Relaxed structures: IrCoSi4

In IrCoSi4, one Ir atom in 4 was replaced by Fe or Au. All runs used one cell of 24 atoms, in which the atoms and the lattice relaxed.

Fe substituting for Ir in IrCoSi4 (R-3m), 1 in 4, relaxed in PBEsol (VASP):
{"group": "R-3m", "cell": {"a": 7.678, "c": 19.045}, "sites": [["Co", "3b", 0, 0, 0.5], ["Co", "9d", 0, 0.5, 0.5], ["Fe", "3a", 0, 0, 0], ["Ir", "9e", 0, 0.5, 0], ["Si", "6c", 0, 0, 0.1251], ["Si", "6c", 0, 0, 0.383], ["Si", "18h", 0.0006, 0.5003, 0.8701], ["Si", "18h", 0.0167, 0.5084, 0.6199]]}

Au substituting for Ir in IrCoSi4 (R-3m), 1 in 4, relaxed in PBEsol (VASP):
{"group": "R-3m", "cell": {"a": 7.74, "c": 19.509}, "sites": [["Au", "3a", 0, 0, 0], ["Co", "3b", 0, 0, 0.5], ["Co", "9d", 0, 0.5, 0.5], ["Ir", "9e", 0, 0.5, 0], ["Si", "6c", 0, 0, 0.1333], ["Si", "6c", 0, 0, 0.3835], ["Si", "18h", 0.0026, 0.5013, 0.1291], ["Si", "18h", 0.0102, 0.5051, 0.3846]]}
